Relaxed structures: TaSnSe4

Superlattices of TaSnSe4 and TaSnS4 were built with (100) interfaces. Each has n planes of Se and then n of S, and n was varied. Indices refer to the conventional cell of the ordered crystal (P2/m). On the hexagonal axes of the simpler crystal in which Sn and Ta aren't told apart, (100) is of the type {0001}. Each stands free: its atoms and lattice relaxed, so the two kinds of layer share one in-plane lattice. The two pure crystals are given unstrained, in the same structure.

TaSnSe2S2 (Pm), 1 + 1 superlattice, relaxed in PBE+D3(BJ) (VASP):
{"group": "Pm", "cell": {"a": 5.815, "b": 3.588, "c": 6.654, "beta": 91.25}, "sites": [["S", "1a", 0.7497, 0, 0.6572], ["S", "1b", 0.7494, 0.5, 0.1854], ["Se", "1a", 0.2565, 0, 0.3575], ["Se", "1b", 0.2651, 0.5, 0.8006], ["Sn", "1a", 0.0178, 0, 0.0054], ["Ta", "1b", 0.9615, 0.5, 0.4938]]}

TaSnSe2S2 (P2/m), 2 + 2 superlattice, relaxed in PBE+D3(BJ) (VASP):
{"group": "P2/m", "cell": {"a": 6.665, "b": 3.594, "c": 11.611, "beta": 91.22}, "sites": [["S", "2m", 0.3417, 0, 0.8812], ["S", "2n", 0.1846, 0.5, 0.1201], ["Se", "2m", 0.3584, 0, 0.3713], ["Se", "2n", 0.1998, 0.5, 0.6226], ["Sn", "2m", 0.0048, 0, 0.2535], ["Ta", "2n", 0.4945, 0.5, 0.2237]]}
